Relaxed structures: Pd3AgZn

In Pd3AgZn, one Ag atom in 6 was replaced by Li, Cd or Au. All runs used one cell of 30 atoms, in which the atoms and the lattice relaxed.

Pd3AgZn (C2/m), relaxed in r2SCAN:
{"group": "C2/m", "cell": {"a": 14.788, "b": 2.878, "c": 7.278, "beta": 104.37}, "sites": [["Ag", "4i", 0.096, 0.5, 0.0447], ["Pd", "4i", 0.0011, 0, 0.7119], ["Pd", "4i", 0.1937, 0, 0.3563], ["Pd", "4i", 0.2005, 0, 0.8403], ["Zn", "4i", 0.1089, 0.5, 0.5569]]}

Li substituting for Ag in Pd3AgZn (C2/m), 1 in 6, relaxed in r2SCAN:
30
Lattice="1.4684 0 -7.1187 -7.3712 -4.2981 0.351 -7.3712 4.2981 0.351" pbc="T T T"
Ag -4.605 -2.865 -6.52
Ag -4.554 -0.002 -6.51
Ag -4.554 2.867 -6.51
Pd -1.697 0.02 -5.875
Pd -9.068 -1.453 -5.524
Pd -9.087 1.433 -5.501
Pd 1.026 0.007 -5.083
Pd -6.345 -1.439 -4.732
Pd -6.342 1.433 -4.712
Pd -3.56 -1.43 -4.369
Pd -3.545 1.433 -4.363
Pd -10.931 -0.003 -4.018
Zn -8.161 -2.865 -3.535
Zn -8.172 -0.011 -3.54
Zn -8.172 2.877 -3.54
Zn -5.111 -2.865 -2.888
Zn -5.111 -0.002 -2.886
Zn -5.111 2.868 -2.886
Pd -2.323 0.02 -2.356
Pd -9.695 -1.452 -2.005
Pd -9.706 1.433 -2.037
Pd -6.933 -1.436 -1.695
Pd -6.939 1.433 -1.707
Pd -14.304 0.004 -1.344
Pd -4.186 -1.431 -0.921
Pd -4.193 1.433 -0.924
Pd -11.558 -0.002 -0.57
Li -8.754 -2.865 0.1
Ag -8.71 -0.017 0.102
Ag -8.71 2.882 0.102

Li substituting for Ag in Pd3AgZn (C2/m), 1 in 6, relaxed in PBEsol:
30
Lattice="1.4642 0 -7.1199 -7.2921 -4.2401 0.3631 -7.2921 4.2401 0.3631" pbc="T T T"
Ag -4.543 -2.827 -6.508
Ag -4.495 -0.002 -6.497
Ag -4.495 2.829 -6.497
Pd -1.667 0.018 -5.881
Pd -8.959 -1.432 -5.518
Pd -8.975 1.413 -5.5
Pd 1.031 0.005 -5.099
Pd -6.261 -1.419 -4.736
Pd -6.258 1.413 -4.721
Pd -3.498 -1.412 -4.375
Pd -3.485 1.413 -4.369
Pd -10.79 -0.002 -4.012
Zn -8.065 -2.827 -3.517
Zn -8.075 -0.009 -3.522
Zn -8.075 2.836 -3.522
Zn -5.052 -2.827 -2.881
Zn -5.053 -0.002 -2.88
Zn -5.053 2.829 -2.88
Pd -2.313 0.018 -2.346
Pd -9.605 -1.431 -1.982
Pd -9.614 1.413 -2.01
Pd -6.863 -1.416 -1.666
Pd -6.868 1.413 -1.675
Pd -14.155 0.003 -1.303
Pd -4.143 -1.411 -0.9
Pd -4.151 1.413 -0.903
Pd -11.436 -0.003 -0.537
Li -8.646 -2.827 0.111
Ag -8.618 -0.018 0.111
Ag -8.618 2.845 0.111

Li substituting for Ag in Pd3AgZn (C2/m), 1 in 6, relaxed in HSE06 (doubtful: the cells may differ in a second way, such as a distortion that only some of them made, so their differences needn't come from the stated change):
30
Lattice="1.4649 0 -7.0842 -7.411 -4.3542 0.3375 -7.411 4.3542 0.3375" pbc="T T T"
Ag -4.633 -2.903 -6.496
Ag -4.585 -0.002 -6.489
Ag -4.585 2.904 -6.489
Pd -1.715 0.022 -5.848
Pd -9.126 -1.473 -5.51
Pd -9.147 1.451 -5.485
Pd 1.023 0.007 -5.058
Pd -6.388 -1.459 -4.72
Pd -6.385 1.451 -4.699
Pd -3.592 -1.445 -4.349
Pd -3.576 1.451 -4.343
Pd -11.003 -0.006 -4.012
Zn -8.215 -2.903 -3.533
Zn -8.225 -0.012 -3.539
Zn -8.225 2.915 -3.539
Zn -5.14 -2.903 -2.883
Zn -5.142 -0.002 -2.88
Zn -5.142 2.905 -2.88
Pd -2.332 0.021 -2.35
Pd -9.743 -1.473 -2.012
Pd -9.755 1.451 -2.049
Pd -6.972 -1.455 -1.701
Pd -6.98 1.451 -1.712
Pd -14.383 0.004 -1.364
Pd -4.211 -1.45 -0.931
Pd -4.223 1.451 -0.934
Pd -11.622 -0.002 -0.594
Li -8.813 -2.903 0.085
Ag -8.76 -0.011 0.089
Ag -8.76 2.913 0.089

Cd substituting for Ag in Pd3AgZn (C2/m), 1 in 6, relaxed in r2SCAN:
30
Lattice="1.455 0 -7.0806 -7.4259 -4.3345 0.324 -7.4259 4.3345 0.324" pbc="T T T"
Ag -4.594 -2.89 -6.503
Ag -4.613 0 -6.502
Ag -4.613 2.89 -6.502
Pd -1.757 -0.003 -5.817
Pd -9.183 -1.442 -5.493
Pd -9.182 1.445 -5.486
Pd 1.024 0 -5.044
Pd -6.402 -1.445 -4.72
Pd -6.4 1.445 -4.71
Pd -3.62 -1.445 -4.354
Pd -3.616 1.445 -4.358
Pd -11.046 0 -4.03
Zn -8.226 0.001 -3.551
Zn -8.226 2.889 -3.551
Zn -8.228 -2.89 -3.55
Zn -5.166 -2.89 -2.879
Zn -5.163 0.002 -2.881
Zn -5.163 2.888 -2.881
Pd -2.353 -0.001 -2.4
Pd -9.779 -1.444 -2.076
Pd -9.782 1.445 -2.084
Pd -6.99 -1.444 -1.714
Pd -6.996 1.445 -1.722
Pd -14.416 -0.001 -1.39
Pd -4.213 -1.444 -0.942
Pd -4.233 1.445 -0.938
Pd -11.639 -0.001 -0.617
Cd -8.802 -2.89 0.07
Ag -8.788 0.018 0.07
Ag -8.788 2.871 0.07

Cd substituting for Ag in Pd3AgZn (C2/m), 1 in 6, relaxed in PBEsol:
30
Lattice="1.4549 0 -7.0953 -7.3361 -4.273 0.343 -7.3361 4.273 0.343" pbc="T T T"
Ag -4.522 -2.849 -6.497
Ag -4.54 -0.001 -6.496
Ag -4.54 2.849 -6.496
Pd -1.72 -0.004 -5.833
Pd -9.056 -1.421 -5.49
Pd -9.052 1.424 -5.487
Pd 1.031 -0.002 -5.072
Pd -6.305 -1.422 -4.729
Pd -6.304 1.424 -4.723
Pd -3.548 -1.426 -4.363
Pd -3.545 1.424 -4.367
Pd -10.884 0.002 -4.02
Zn -8.115 -2.849 -3.531
Zn -8.115 0.002 -3.532
Zn -8.115 2.847 -3.532
Zn -5.098 -2.849 -2.875
Zn -5.095 0.002 -2.876
Zn -5.095 2.846 -2.876
Pd -2.337 -0.002 -2.391
Pd -9.675 1.424 -2.051
Pd -9.673 -1.422 -2.048
Pd -6.905 -1.421 -1.681
Pd -6.913 1.424 -1.686
Pd -14.241 -0.003 -1.338
Pd -4.162 -1.423 -0.918
Pd -4.182 1.424 -0.915
Pd -11.498 -0.001 -0.575
Cd -8.691 -2.849 0.088
Ag -8.682 0.016 0.086
Ag -8.682 2.833 0.086

Cd substituting for Ag in Pd3AgZn (C2/m), 1 in 6, relaxed in HSE06 (doubtful: the cells may differ in a second way, such as a distortion that only some of them made, so their differences needn't come from the stated change):
30
Lattice="1.4019 0 -6.8136 -7.5717 -4.4701 0.2261 -7.5717 4.4701 0.2261" pbc="T T T"
Ag -4.754 -2.98 -6.331
Ag -4.775 0 -6.331
Ag -4.775 2.98 -6.331
Pd -1.864 -0.001 -5.613
Pd -9.436 -1.489 -5.387
Pd -9.44 1.49 -5.377
Pd 0.994 0.004 -4.863
Pd -6.578 -1.494 -4.637
Pd -6.574 1.49 -4.622
Pd -3.767 -1.489 -4.22
Pd -3.763 1.49 -4.225
Pd -11.339 -0.001 -3.994
Zn -8.418 -2.98 -3.529
Zn -8.414 0.001 -3.533
Zn -8.414 2.979 -3.533
Zn -5.32 -2.98 -2.826
Zn -5.32 0.002 -2.828
Zn -5.32 2.979 -2.828
Pd -2.405 0 -2.362
Pd -9.977 -1.49 -2.136
Pd -9.979 1.49 -2.148
Pd -7.161 -1.491 -1.728
Pd -7.164 1.49 -1.738
Pd -14.733 0.001 -1.502
Pd -4.302 -1.489 -0.978
Pd -4.32 1.49 -0.973
Pd -11.873 -0.001 -0.752
Cd -8.991 -2.98 -0.034
Ag -8.971 0.021 -0.03
Ag -8.971 2.959 -0.03

Au substituting for Ag in Pd3AgZn (C2/m), 1 in 6, relaxed in r2SCAN:
30
Lattice="1.4695 0 -7.1224 -7.3873 -4.3219 0.349 -7.3873 4.3219 0.349" pbc="T T T"
Ag -4.562 -2.881 -6.517
Ag -4.559 0.004 -6.522
Ag -4.559 2.877 -6.522
Pd -1.727 0 -5.844
Pd -9.114 -1.44 -5.495
Pd -9.117 1.441 -5.492
Pd 1.029 0.003 -5.072
Pd -6.358 -1.444 -4.723
Pd -6.357 1.441 -4.718
Pd -3.576 -1.437 -4.369
Pd -3.582 1.441 -4.365
Pd -10.963 -0.003 -4.02
Zn -8.181 -2.881 -3.542
Zn -8.176 -0.001 -3.541
Zn -8.176 2.883 -3.541
Zn -5.129 -2.881 -2.885
Zn -5.131 -0.005 -2.882
Zn -5.131 2.886 -2.882
Pd -2.338 -0.002 -2.403
Pd -9.726 -1.439 -2.054
Pd -9.723 1.441 -2.058
Pd -6.952 -1.443 -1.702
Pd -6.944 1.441 -1.704
Pd -14.339 0.003 -1.353
Pd -4.194 -1.447 -0.931
Pd -4.187 1.441 -0.936
Pd -11.581 0.007 -0.582
Au -8.746 -2.881 0.095
Ag -8.739 0.008 0.099
Ag -8.739 2.874 0.099

Au substituting for Ag in Pd3AgZn (C2/m), 1 in 6, relaxed in PBEsol:
30
Lattice="1.4651 0 -7.1248 -7.307 -4.2616 0.3611 -7.307 4.2616 0.3611" pbc="T T T"
Ag -4.5 -2.841 -6.506
Ag -4.499 0.004 -6.51
Ag -4.499 2.837 -6.51
Pd -1.695 -0.001 -5.854
Pd -9.002 -1.42 -5.493
Pd -9.004 1.421 -5.491
Pd 1.034 0.002 -5.094
Pd -6.273 -1.423 -4.733
Pd -6.272 1.421 -4.727
Pd -3.514 -1.418 -4.374
Pd -3.518 1.421 -4.372
Pd -10.821 -0.003 -4.013
Zn -8.082 -2.841 -3.526
Zn -8.077 -0.001 -3.525
Zn -8.077 2.842 -3.525
Zn -5.072 -2.841 -2.879
Zn -5.072 -0.004 -2.877
Zn -5.072 2.845 -2.877
Pd -2.326 -0.002 -2.389
Pd -9.633 -1.418 -2.028
Pd -9.631 1.421 -2.031
Pd -6.881 -1.423 -1.67
Pd -6.873 1.421 -1.674
Pd -14.188 0.002 -1.309
Pd -4.15 -1.426 -0.91
Pd -4.144 1.421 -0.913
Pd -11.457 0.005 -0.549
Au -8.651 -2.841 0.105
Ag -8.644 0.007 0.108
Ag -8.644 2.834 0.108

Au substituting for Ag in Pd3AgZn (C2/m), 1 in 6, relaxed in HSE06 (doubtful: the cells may differ in a second way, such as a distortion that only some of them made, so their differences needn't come from the stated change):
30
Lattice="1.4139 0 -6.8544 -7.5014 -4.4714 0.2547 -7.5014 4.4714 0.2547" pbc="T T T"
Ag -4.704 -2.981 -6.339
Ag -4.697 0.005 -6.346
Ag -4.697 2.976 -6.346
Pd -1.822 0.002 -5.64
Pd -9.324 -1.492 -5.386
Pd -9.328 1.49 -5.376
Pd 0.995 0.004 -4.89
Pd -6.506 -1.495 -4.635
Pd -6.503 1.49 -4.627
Pd -3.704 -1.486 -4.233
Pd -3.71 1.49 -4.227
Pd -11.205 -0.005 -3.978
Zn -8.334 -2.981 -3.518
Zn -8.327 -0.004 -3.517
Zn -8.327 2.984 -3.517
Zn -5.262 -2.981 -2.833
Zn -5.264 -0.006 -2.827
Zn -5.264 2.987 -2.827
Pd -2.379 -0.002 -2.361
Pd -9.88 -1.489 -2.106
Pd -9.876 1.49 -2.117
Pd -7.092 -4.466 -1.711
Pd -7.092 -1.496 -1.711
Pd -7.081 1.49 -1.715
Pd -4.266 -1.5 -0.965
Pd -4.256 1.49 -0.97
Pd -11.768 0.01 -0.711
Au -8.889 -2.981 -0.003
Ag -8.884 0.006 0.001
Ag -8.884 2.975 0.001
